Computed properties of Zr3Ga7 (C2/m)

The starting structure is a calculated one from the Alexandria database (agm005536014).

How was it computed?
The geometry is from r2SCAN (VASP, 450 eV cutoff) under symmetry constraints. Values from the machine-learned potential PET-OMat-S follow a separate relaxation.

Computing times, on virtual CPUs of a shared Intel Xeon server
Method | k-points | One run
r2SCAN (VASP) | 9×6×9 | not given
r2SCAN (GPAW) | 9×6×9 | 17 min on 8 CPUs
v2-sregTM (VASP) | 9×6×9 | not given
PET-OMat-S | n/a | under 1 s on 1 CPU
One run is the wall time to compute the 10-atom cell from scratch, at fixed geometry with those k-points, plus any analysis of its bands, orbitals and charges, which differs between methods.

The density of states is a broadened average over interpolated bands, and can be 20% or more from the value at the Fermi level itself.

Where are the atoms?
Monoclinic, C2/m (No. 12), with a = 15.377 Å, b = 3.992 Å, c = 5.776 Å, β = 99.7°
Ga 2c (0, 0, 1/2), 4i (0.2099, 0, 0.104), 4i (0.6075, 0, 0.281), 4i (0.4070, 0, 0.207)
Zr 2a (0, 0, 0), 4i (0.1832, 0, 0.594)

What is known of its stability?
At 0 K, PET-OMat-S finds no imaginary vibration in a supercell of 40 atoms.

What does the calculation predict?
Property | r2SCAN | PET-OMat-S
Formation energy (eV/atom) | −0.563 | −0.513
Volume per atom (Å³) | 17.47 | 17.89
Bulk modulus (GPa) | n/a | 93
Density of states at E_F (states/eV per atom) | 0.36 | n/a

It has no band gap in r2SCAN, and the states at the Fermi level are mainly Zr d and Ga p.